Relaxed structures: TaRh

In TaRh, every Rh atom was replaced by Co, Ru or Ir. Each began in the structure of TaRh, and the atoms and the lattice relaxed within its symmetry.

TaRh (P4/nmm), relaxed in PBEsol (VASP):
{"group": "P4/nmm", "origin": 2, "cell": {"a": 3.255, "c": 5.949}, "sites": [["Rh", "2c", 0.25, 0.25, 0.3588], ["Ta", "2c", 0.25, 0.25, 0.8488]]}

TaRh (P4/nmm), relaxed in SCAN+rVV10 (VASP):
{"group": "P4/nmm", "origin": 2, "cell": {"a": 3.249, "c": 5.956}, "sites": [["Rh", "2c", 0.25, 0.25, 0.3553], ["Ta", "2c", 0.25, 0.25, 0.848]]}

TaCo (P4/nmm), relaxed in r2SCAN (VASP):
{"group": "P4/nmm", "origin": 2, "cell": {"a": 3.142, "c": 5.716}, "sites": [["Co", "2c", 0.25, 0.25, 0.3711], ["Ta", "2c", 0.25, 0.25, 0.8361]]}

TaCo (P4/nmm), relaxed in PBEsol (VASP):
{"group": "P4/nmm", "origin": 2, "cell": {"a": 3.126, "c": 5.674}, "sites": [["Co", "2c", 0.25, 0.25, 0.3721], ["Ta", "2c", 0.25, 0.25, 0.8369]]}

TaCo (P4/nmm), relaxed in SCAN+rVV10 (VASP):
{"group": "P4/nmm", "origin": 2, "cell": {"a": 3.117, "c": 5.669}, "sites": [["Co", "2c", 0.25, 0.25, 0.3704], ["Ta", "2c", 0.25, 0.25, 0.8356]]}

TaRu (P4/nmm), relaxed in PBEsol (VASP):
{"group": "P4/nmm", "origin": 2, "cell": {"a": 3.143, "c": 6.358}, "sites": [["Ru", "2c", 0.25, 0.25, 0.3563], ["Ta", "2c", 0.25, 0.25, 0.8585]]}

TaRu (P4/nmm), relaxed in SCAN+rVV10 (VASP):
{"group": "P4/nmm", "origin": 2, "cell": {"a": 3.136, "c": 6.377}, "sites": [["Ru", "2c", 0.25, 0.25, 0.354], ["Ta", "2c", 0.25, 0.25, 0.8583]]}

TaIr (P4/nmm), unstable to distortion according to a learned potential, relaxed in PBEsol (VASP):
{"group": "P4/nmm", "origin": 2, "cell": {"a": 3.329, "c": 5.838}, "sites": [["Ir", "2c", 0.25, 0.25, 0.3553], ["Ta", "2c", 0.25, 0.25, 0.8483]]}

TaIr (P4/nmm), unstable to distortion according to a learned potential, relaxed in SCAN+rVV10 (VASP):
{"group": "P4/nmm", "origin": 2, "cell": {"a": 3.332, "c": 5.755}, "sites": [["Ir", "2c", 0.25, 0.25, 0.3541], ["Ta", "2c", 0.25, 0.25, 0.8451]]}

TaCo (P4/nmm), held on the lattice of TaRh, spin-polarized, relaxed in r2SCAN (VASP):
{"group": "P4/nmm", "origin": 2, "cell": {"a": 3.266, "c": 6.029}, "sites": [["Co", "2c", 0.25, 0.25, 0.3808], ["Ta", "2c", 0.25, 0.25, 0.8474]]}

TaCo (P4/nmm), held on the lattice of TaRh, spin-polarized, relaxed in PBEsol (VASP):
{"group": "P4/nmm", "origin": 2, "cell": {"a": 3.255, "c": 5.95}, "sites": [["Co", "2c", 0.25, 0.25, 0.3659], ["Ta", "2c", 0.25, 0.25, 0.8386]]}

TaCo (P4/nmm), held on the lattice of TaRh, spin-polarized, relaxed in SCAN+rVV10 (VASP):
{"group": "P4/nmm", "origin": 2, "cell": {"a": 3.249, "c": 5.956}, "sites": [["Co", "2c", 0.25, 0.25, 0.3808], ["Ta", "2c", 0.25, 0.25, 0.8482]]}
